Relaxed structures: Li5AlS4

One point defect at a time was put into Li5AlS4: S vacancy (site 2 of 3); Al-on-S antisite (site 2 of 3); Al interstitial. The perfect cell has 40 atoms. Its lattice was held, and the atoms relaxed.

Li5AlS4 (P21/m), relaxed in r2SCAN:
{"group": "P2_1/m", "cell": {"a": 6.228, "b": 7.789, "c": 6.863, "beta": 90.7}, "sites": [["Al", "2e", 0.3678, 0.25, 0.8263], ["Li", "2a", 0, 0, 0], ["Li", "2e", 0.0155, 0.75, 0.4647], ["Li", "2e", 0.3447, 0.75, 0.8346], ["Li", "4f", 0.3542, 0.0153, 0.3343], ["S", "2e", 0.2479, 0.25, 0.1329], ["S", "2e", 0.2688, 0.75, 0.1751], ["S", "4f", 0.2429, 0.0149, 0.6699]]}

Li5AlS4 (P21/m), relaxed in PBEsol:
{"group": "P2_1/m", "cell": {"a": 6.136, "b": 7.754, "c": 6.814, "beta": 90.53}, "sites": [["Al", "2e", 0.3665, 0.25, 0.8271], ["Li", "2a", 0, 0, 0], ["Li", "2e", 0.0142, 0.75, 0.4723], ["Li", "2e", 0.3444, 0.75, 0.8346], ["Li", "4f", 0.3534, 0.0143, 0.3345], ["S", "2e", 0.2437, 0.25, 0.1363], ["S", "2e", 0.2644, 0.75, 0.175], ["S", "4f", 0.2398, 0.0136, 0.6699]]}

Li5AlS4 (P21/m), relaxed in r2SCAN+rVV10:
{"group": "P2_1/m", "cell": {"a": 6.188, "b": 7.765, "c": 6.828, "beta": 90.58}, "sites": [["Al", "2e", 0.3671, 0.25, 0.8268], ["Li", "2a", 0, 0, 0], ["Li", "2e", 0.0156, 0.75, 0.4706], ["Li", "2e", 0.3451, 0.75, 0.8343], ["Li", "4f", 0.3541, 0.0148, 0.3346], ["S", "2e", 0.246, 0.25, 0.135], ["S", "2e", 0.2675, 0.75, 0.1752], ["S", "4f", 0.2417, 0.0142, 0.6701]]}

A neutral S vacancy (site 2 of 3) in Li5AlS4 (P21/m), 40-atom cell, relaxed in r2SCAN:
39
Lattice="-6.1568 0 -6.8516 6.2999 0 -6.8743 6.2283 -7.7894 -0.0113" pbc="T T T"
Li 0.17 -0.005 -13.643
Li 4.22 -5.849 -12.576
S 1.756 -1.947 -12.57
S 4.823 -3.735 -11.603
Li 2.395 -3.945 -11.459
S -1.421 -0.136 -11.37
Li 0.272 -1.947 -10.627
Li 6.232 -5.954 -10.064
Li 4.2 -3.783 -9.215
Li 4.2 -0.111 -9.215
S 7.862 -7.696 -9.135
S 1.634 -3.988 -9.123
Li -2.154 -0.257 -8.984
S 4.642 -5.883 -8.068
Al 2.38 -5.834 -8.054
Al 8.609 -5.85 -8.065
Li 2.284 -1.947 -8.009
S 4.787 -1.947 -7.756
Li 6.327 -3.89 -6.791
Li 6.367 -7.675 -6.699
Li 0.139 -4.009 -6.688
Al -2.213 -1.947 -6.132
S 1.634 -5.853 -5.93
S 7.862 -5.831 -5.941
Li 4.148 -5.835 -5.713
S 1.735 -1.947 -5.685
Al 4.004 -1.947 -5.653
S -1.477 -0.16 -4.728
Li 2.323 -7.74 -4.596
Li 8.487 -7.67 -4.537
Li 2.259 -4.014 -4.525
S 4.736 -3.759 -4.519
Li 0.004 -1.947 -3.91
Li 6.161 -5.73 -3.201
S 7.726 -7.645 -2.27
S 1.498 -4.04 -2.258
Li 4.002 -3.637 -2.133
S 4.57 -5.801 -1.205
Li 1.755 -1.947 -1.163

A neutral S vacancy (site 2 of 3) in Li5AlS4 (P21/m), 40-atom cell, relaxed in PBEsol:
39
Lattice="-6.075 0 -6.8115 6.1966 0 -6.8165 6.1358 -7.7544 -0.0025" pbc="T T T"
Li 6.269 -7.734 -13.537
Li 4.145 -5.819 -12.477
S 1.696 -1.939 -12.47
S 4.755 -3.723 -11.508
Li 2.342 -3.92 -11.368
S -1.399 -0.125 -11.285
Li 0.257 -1.939 -10.506
Li 6.135 -5.907 -10.044
S 7.714 -7.671 -9.055
S 1.578 -3.96 -9.052
Li 4.14 -3.778 -9.143
Li 4.14 -0.099 -9.143
Li -2.13 -0.271 -8.916
S 4.589 -5.865 -8.003
Al 2.327 -5.811 -7.986
Al 8.463 -5.82 -7.989
Li 2.254 -1.939 -7.956
S 4.747 -1.939 -7.717
Li 6.269 -7.661 -6.675
Li 0.134 -3.97 -6.673
Li 6.208 -3.897 -6.723
Al -2.177 -1.939 -6.103
S 1.579 -5.829 -5.86
S 7.715 -5.802 -5.863
Li 4.084 -5.813 -5.663
S 1.683 -1.939 -5.655
Al 3.955 -1.939 -5.613
S -1.442 -0.154 -4.691
Li 2.281 -7.711 -4.554
Li 8.348 -7.645 -4.496
Li 2.212 -3.986 -4.494
S 4.676 -3.752 -4.473
Li 0.004 -1.939 -3.837
Li 6.074 -5.724 -3.23
S 7.584 -7.618 -2.247
S 1.449 -4.013 -2.244
Li 3.945 -3.607 -2.105
S 4.528 -5.767 -1.189
Li 1.644 -1.939 -1.147

A neutral S vacancy (site 2 of 3) in Li5AlS4 (P21/m), 40-atom cell, relaxed in r2SCAN+rVV10:
39
Lattice="-6.1246 0 -6.8229 6.2523 0 -6.8323 6.1884 -7.7654 -0.0047" pbc="T T T"
Li 6.333 -7.758 -13.578
Li 4.179 -5.83 -12.504
S 1.731 -1.941 -12.498
S 4.789 -3.728 -11.531
Li 2.366 -3.931 -11.392
S -1.416 -0.131 -11.314
Li 0.269 -1.941 -10.542
Li 6.181 -5.917 -10.05
Li 4.162 -3.775 -9.164
Li 4.162 -0.108 -9.164
S 7.789 -7.677 -9.076
S 1.601 -3.971 -9.072
Li -2.14 -0.265 -8.936
S 4.61 -5.864 -8.023
Al 2.352 -5.817 -8.007
Al 8.54 -5.831 -8.012
Li 2.266 -1.941 -7.97
S 4.762 -1.941 -7.727
Li 6.269 -3.89 -6.75
Li 6.325 -7.667 -6.674
Li 0.136 -3.981 -6.669
Al -2.197 -1.941 -6.103
S 1.606 -5.836 -5.884
S 7.795 -5.812 -5.889
Li 4.115 -5.818 -5.677
S 1.712 -1.941 -5.656
Al 3.98 -1.941 -5.624
S -1.464 -0.155 -4.699
Li 2.302 -7.717 -4.565
Li 8.428 -7.65 -4.505
Li 2.24 -3.998 -4.501
S 4.708 -3.752 -4.491
Li 0.008 -1.941 -3.846
Li 6.117 -5.731 -3.222
S 7.667 -7.627 -2.251
S 1.479 -4.021 -2.247
Li 3.984 -3.618 -2.113
S 4.547 -5.784 -1.196
Li 1.723 -1.941 -1.152

A neutral Al-on-S antisite (site 2 of 3) in Li5AlS4 (P21/m), 40-atom cell, spin-polarized, relaxed in r2SCAN:
40
Lattice="-6.1568 0 -6.8516 6.2999 0 -6.8743 6.2283 -7.7894 -0.0113" pbc="T T T"
Li 0.245 -0.151 -13.571
Li 4.203 -5.76 -12.618
S 1.802 -1.947 -12.43
S -1.436 -0.08 -11.652
S 4.859 -3.811 -11.376
Li 2.393 -3.978 -11.334
Li -0.018 -1.947 -10.604
Li 6.244 -5.902 -10.044
Li -2.301 -0.151 -9.507
Li 10.4 -7.764 -9.075
S 7.918 -7.552 -9.082
S 1.69 -4.132 -9.07
Li 4.171 -3.92 -9.064
S 4.64 -6.178 -8.082
Al 8.608 -5.691 -8.056
Li 2.073 -1.947 -8.09
Al 2.38 -5.993 -8.045
Al -1.162 -1.947 -8.009
S 4.77 -1.947 -7.869
Li 6.402 -3.743 -6.72
Li 6.43 -7.606 -6.62
Li 0.201 -4.078 -6.609
S 1.63 -5.948 -5.925
S 7.858 -5.736 -5.936
Li 4.132 -5.924 -5.755
Al 3.941 -1.947 -5.803
S 1.691 -1.947 -5.701
Al -2.16 -1.947 -5.649
S 4.721 -3.815 -4.8
Li 8.422 -7.66 -4.654
Li 2.194 -4.024 -4.643
Li 2.321 -7.706 -4.471
S -1.441 -0.084 -4.502
Li 0.052 -1.947 -3.504
Li 6.173 -5.782 -3.181
Li 3.855 -3.744 -2.655
S 7.689 -7.745 -2.312
S 1.461 -3.939 -2.3
S 4.569 -5.506 -1.219
Li 2.107 -1.947 -1.082

A neutral Al-on-S antisite (site 2 of 3) in Li5AlS4 (P21/m), 40-atom cell, spin-polarized, relaxed in PBEsol:
40
Lattice="-6.075 0 -6.8115 6.1966 0 -6.8165 6.1358 -7.7544 -0.0025" pbc="T T T"
Li 0.226 -0.158 -13.492
Li 4.123 -5.727 -12.521
S 1.756 -1.939 -12.352
S -1.421 -0.067 -11.57
S 4.793 -3.805 -11.276
Li 2.348 -3.945 -11.237
Li -0.014 -1.939 -10.557
Li 6.133 -5.897 -10.023
Li -2.296 -0.171 -9.443
Li 10.253 -7.7 -8.98
S 7.765 -7.527 -8.987
S 1.63 -4.105 -8.985
Li 4.117 -3.931 -8.978
S 4.582 -6.189 -8.017
Al 2.321 -5.979 -7.972
Al 8.457 -5.653 -7.975
Al -1.076 -1.939 -7.99
Li 2.062 -1.939 -8.035
S 4.698 -1.939 -7.822
Li 6.301 -3.72 -6.68
Li 6.325 -7.573 -6.567
Li 0.189 -4.059 -6.565
S 7.709 -5.699 -5.851
S 1.573 -5.932 -5.848
Al 3.867 -1.939 -5.752
Li 4.062 -5.905 -5.707
S 1.614 -1.939 -5.663
Al -2.097 -1.939 -5.628
S 4.654 -3.81 -4.758
Li 8.266 -7.629 -4.603
Li 2.13 -4.002 -4.601
S -1.404 -0.072 -4.459
Li 2.287 -7.687 -4.423
Li 0.026 -1.939 -3.437
Li 6.073 -5.734 -3.209
Li 3.779 -3.706 -2.631
S 7.532 -7.723 -2.28
S 1.396 -3.908 -2.278
S 4.521 -5.443 -1.203
Li 2.085 -1.939 -1.076

A neutral Al-on-S antisite (site 2 of 3) in Li5AlS4 (P21/m), 40-atom cell, spin-polarized, relaxed in r2SCAN+rVV10:
40
Lattice="-6.1246 0 -6.8229 6.2523 0 -6.8323 6.1884 -7.7654 -0.0047" pbc="T T T"
Li 0.228 -0.144 -13.521
Li 4.161 -5.741 -12.546
S 1.775 -1.941 -12.368
S -1.431 -0.072 -11.594
Li 2.365 -3.961 -11.27
S 4.823 -3.805 -11.308
Li -0.012 -1.941 -10.549
Li 6.189 -5.892 -10.028
Li -2.298 -0.151 -9.459
Li 10.327 -7.732 -9.015
S 7.848 -7.537 -9.022
S 1.659 -4.111 -9.018
Li 4.138 -3.916 -9.011
S 4.609 -6.159 -8.035
Al 2.35 -5.972 -7.995
Al 8.539 -5.676 -8
Al -1.148 -1.941 -7.98
Li 2.064 -1.941 -8.048
S 4.735 -1.941 -7.835
Li 6.353 -3.739 -6.698
Li 6.38 -7.591 -6.578
Li 0.192 -4.057 -6.573
S 1.602 -5.928 -5.876
S 7.791 -5.72 -5.88
Al 3.914 -1.941 -5.767
Li 4.097 -5.907 -5.719
S 1.666 -1.941 -5.665
Al -2.142 -1.941 -5.621
S 4.694 -3.81 -4.771
Li 8.359 -7.639 -4.615
Li 2.171 -4.01 -4.61
S -1.429 -0.077 -4.476
Li 2.301 -7.687 -4.442
Li 0.043 -1.941 -3.453
Li 6.125 -5.756 -3.2
Li 3.827 -3.732 -2.636
S 7.626 -7.723 -2.287
S 1.438 -3.925 -2.282
S 4.546 -5.489 -1.207
Li 2.1 -1.941 -1.075

A neutral Al interstitial in Li5AlS4 (P21/m), 40-atom cell, relaxed in r2SCAN:
41
Lattice="-6.1568 0 -6.8516 6.2999 0 -6.8743 6.2283 -7.7894 -0.0113" pbc="T T T"
Li 4.238 -5.885 -12.711
S 1.783 -2.173 -12.539
S 4.874 -3.957 -11.477
S -1.292 -0.085 -11.488
Li 2.294 -4.226 -11.357
Li 0.248 -1.852 -10.573
Li 6.248 -5.882 -10.195
S 7.863 -7.715 -9.222
Li 4.133 -0.09 -9.204
Li 4.288 -3.809 -9.124
Li -1.952 -0.159 -9.089
S 1.843 -3.984 -9.003
Al 8.628 -5.84 -8.208
Al 2.52 -5.882 -7.973
S 4.776 -5.874 -7.972
Li 2.392 -1.907 -8.043
S -1.4 -2.08 -7.794
S 4.872 -1.889 -7.82
Li 0.234 -0.126 -6.922
Li 6.356 -3.981 -6.823
Li 0.22 -3.89 -6.826
S 7.947 -5.944 -6.097
S 1.648 -5.879 -5.913
Al -2.269 -2.226 -5.737
S 1.805 -1.951 -5.746
Al 4.073 -1.897 -5.736
Li 4.235 -5.885 -5.587
Li 2.31 -4.004 -4.654
Li -4.042 -0.03 -4.662
Li 8.702 -7.776 -4.628
S 4.753 -3.694 -4.606
S -1.633 -0.374 -4.639
Al 6.473 -6.818 -3.974
Li 0.193 -2.133 -3.846
Li 5.951 -4.709 -2.861
S 1.487 -4.017 -2.381
Li 3.83 -3.687 -2.353
S 8.01 -7.782 -2.143
S 4.576 -5.791 -1.29
Li 2.125 -2.054 -1.112
Li 6.268 -7.738 -0.126

A neutral Al interstitial in Li5AlS4 (P21/m), 40-atom cell, relaxed in PBEsol:
41
Lattice="-6.075 0 -6.8115 6.1966 0 -6.8165 6.1358 -7.7544 -0.0025" pbc="T T T"
Li 4.113 -5.863 -12.614
S 1.768 -2.111 -12.475
S 4.83 -3.944 -11.428
S -1.28 -0.079 -11.436
Li 2.272 -4.157 -11.297
Li 0.305 -1.786 -10.512
Li 6.12 -5.939 -10.138
Li -0.252 -4.307 -9.325
S 7.727 -7.753 -9.174
Li 4.067 -0.152 -9.176
Li 4.304 -3.812 -9.075
Li -1.945 -0.24 -9.103
S 1.911 -3.879 -8.971
Al 8.404 -5.878 -8.1
Al 2.414 -5.872 -8.026
S 4.682 -5.938 -7.993
Li 2.375 -1.869 -7.944
S -1.362 -2.159 -7.834
S 4.837 -1.909 -7.753
Li 0.112 -0.134 -6.878
Li 6.244 -3.951 -6.773
Li 0.26 -3.86 -6.626
S 7.7 -5.962 -5.943
S 1.624 -5.895 -5.922
Li 4.15 -5.876 -5.658
Al -2.175 -2.183 -5.731
S 1.737 -1.95 -5.673
Al 4.018 -1.928 -5.666
S -1.409 -0.31 -4.662
Li 8.544 -7.74 -4.571
Li 2.239 -4.036 -4.603
S 4.71 -3.753 -4.561
Li -3.867 -0.013 -4.64
Al 6.345 -6.421 -3.666
Li 0.191 -2.103 -3.716
Li 3.633 -3.739 -2.381
S 1.353 -4.039 -2.338
S 1.692 -0.067 -2.256
S 4.473 -5.823 -1.29
Li 2.071 -2.078 -1.139
Li 6.147 -7.716 -0.075

A neutral Al interstitial in Li5AlS4 (P21/m), 40-atom cell, relaxed in r2SCAN+rVV10:
41
Lattice="-6.1246 0 -6.8229 6.2523 0 -6.8323 6.1884 -7.7654 -0.0047" pbc="T T T"
Li 4.191 -5.87 -12.635
S 1.752 -2.17 -12.473
S 4.836 -3.949 -11.416
S -1.282 -0.081 -11.434
Li 2.268 -4.211 -11.293
Li 0.24 -1.849 -10.485
Li 6.21 -5.871 -10.177
S 7.801 -7.7 -9.172
Li 4.1 -0.087 -9.165
Li 4.264 -3.804 -9.074
Li -1.939 -0.158 -9.052
S 1.829 -3.963 -8.949
Al 8.555 -5.828 -8.152
Li 2.37 -1.893 -7.997
Al 2.496 -5.868 -7.929
S 4.749 -5.862 -7.927
S -1.388 -2.082 -7.782
S 4.843 -1.881 -7.791
Li 0.199 -0.131 -6.88
Li 6.303 -3.971 -6.781
Li 0.212 -3.878 -6.782
S 7.875 -5.938 -6.039
S 1.623 -5.863 -5.871
Al -2.254 -2.223 -5.724
S 1.774 -1.934 -5.707
Al 4.042 -1.887 -5.708
Li 4.193 -5.865 -5.554
Li 8.65 -7.754 -4.577
Li 2.281 -3.984 -4.629
S 4.719 -3.688 -4.586
S -1.604 -0.368 -4.638
Li -4.015 -0.038 -4.649
Al 6.429 -6.761 -3.934
Li 0.179 -2.117 -3.788
Li 5.906 -4.666 -2.822
S 1.458 -4.006 -2.366
Li 3.79 -3.684 -2.347
S 1.767 -0.001 -2.128
S 4.548 -5.777 -1.273
Li 2.107 -2.053 -1.11
Li 6.224 -7.713 -0.113
